Trigonal YAl5B2N8 from first principles

YAl5B2N8 was built from ScAl5B2N8 (P3m1; itself made from AlN by substitution) by replacing Sc by Y.

Method
HSE06: hybrid DFT (VASP), gave the structure
r2SCAN: meta-GGA DFT (VASP), relaxed for itself
PET-OMat-S: machine-learned potential, relaxed for itself

Computing times, on virtual CPUs of a shared Intel Xeon server
Method | k-points | One run
HSE06 (VASP) | 5×5×1 | not given
r2SCAN (VASP) | 9×9×1 | not given
rSCAN (GPAW) | 9×9×1 | 9.5 min on 2 CPUs
r2SCANh (VASP) | 5×5×1 | not given
PET-OMat-S | n/a | under 1 s on 1 CPU
One run is the wall time to compute the 16-atom cell from scratch, at fixed geometry with those k-points, plus any analysis of its bands, orbitals and charges, which differs between methods. Semilocal runs correct the energies, forces and stresses of HSE06 (VASP) for a coarse k-mesh, and a single run's time leaves them out.

A machine-learned potential finds that this structure, once disturbed, distorts and gains at least 214 meV per atom. The HSE06 k-mesh is coarse, which can put its gap about 0.05 eV off.

Properties
Property | Method and value
Band gap (eV) | HSE06 gives 2.81, r2SCAN gives 1.98
Formation energy (eV/atom) | HSE06 gives −1.085, r2SCAN gives −1.204, PET-OMat-S gives −1.028
Volume per atom (Å³) | HSE06 gives 10.06, r2SCAN gives 10.12, PET-OMat-S gives 10.32
Harmonic-mean electron mass (m_e) | r2SCAN gives 0.562

In HSE06 the gap is indirect. TM in the program VASP has no result, as it failed a test of convergence.

Stability
At 0 K, PET-OMat-S finds it unstable, with imaginary vibration at the zone centre (down to 63i cm⁻¹).

Structure
The crystal is trigonal (P3m1). Its primitive cell in POSCAR format:
YAl5B2N8
1.0
3.0561 0 0
-1.5281 2.6467 0
0 0 19.8944
B N Al Y
2 8 5 1
Direct
0.6667 0.3333 0.1419
0.6667 0.3333 0.872
0.6667 0.3333 0.2174
0.3333 0.6667 0.1165
0.6667 0.3333 0.4675
0.3333 0.6667 0.3411
0.6667 0.3333 0.7199
0.3333 0.6667 0.5937
0.6667 0.3333 0.9465
0.3333 0.6667 0.847
0.3333 0.6667 0.2464
0.6667 0.3333 0.3729
0.3333 0.6667 0.4991
0.6667 0.3333 0.6253
0.3333 0.6667 0.7515
0.3333 0.6667 0.0013